Tetragonal YRh2InGe from first principles

YRh2InGe was derived from YRh2GaSi (P4/nmm) by replacing Si by Ge, then replacing Ga by In.

How was it computed?
We optimised the atoms and lattice with plane-wave r2SCAN in our DFT code, keeping the symmetry. We then ran the hybrid HSE06 (our DFT code) on the result. For comparison we relaxed it with PBEsol (VASP) and the machine-learned potential SevenNet-0.

Computing times, on virtual CPUs of a shared AMD EPYC server
Method | k-points | One run
r2SCAN (our DFT code) | 8×8×3 | 61 s on 1 CPU
r2SCAN (VASP) | 8×8×3 | not given
PBEsol (VASP) | 8×8×3 | not given
SCAN (VASP) | 8×8×3 | not given
HSE06 (our DFT code) | 8×8×3 | 98 s on 8 CPUs
SevenNet-0 | n/a | under 1 s on 1 CPU
One run is the wall time to compute the 10-atom cell from scratch, at fixed geometry with those k-points, plus any analysis of its bands, orbitals and charges, which differs between methods.

HSE06 tends to make a metal's bands too wide and its moments too large, so a GGA is often nearer to measurement. The density of states is a broadened average over interpolated bands, and can be 20% or more from the value at the Fermi level itself.

Where are the atoms?
The crystal is tetragonal (P4/nmm). Its primitive cell in POSCAR format:
YRh2InGe
1.0
4.1288 0 0
0 4.1288 0
0 0 11.0647
Ge In Y Rh
2 2 2 4
Direct
0.5 0 0.8798
0 0.5 0.1202
0 0 0.5
0.5 0.5 0.5
0.5 0 0.2339
0 0.5 0.7661
0 0 0
0.5 0.5 0
0.5 0 0.6627
0 0.5 0.3373

What does the calculation predict?
Method | Formation energy (eV/atom) | Volume per atom (Å³) | Bulk modulus (GPa) | Density of states at E_F (states/eV per atom)
r2SCAN | −0.843 | 18.86 | n/a | 0.52
HSE06 | n/a | n/a | n/a | 0.42
PBEsol | −0.770 | 18.52 | n/a | 0.56
SevenNet-0 | −0.804 | 19.21 | 124 | n/a

It has no band gap in r2SCAN. It has none in HSE06 either.

What is known of its stability?
At 0 K, SevenNet-0 finds it unstable, with imaginary vibration in a supercell of 40 atoms (down to 49i cm⁻¹).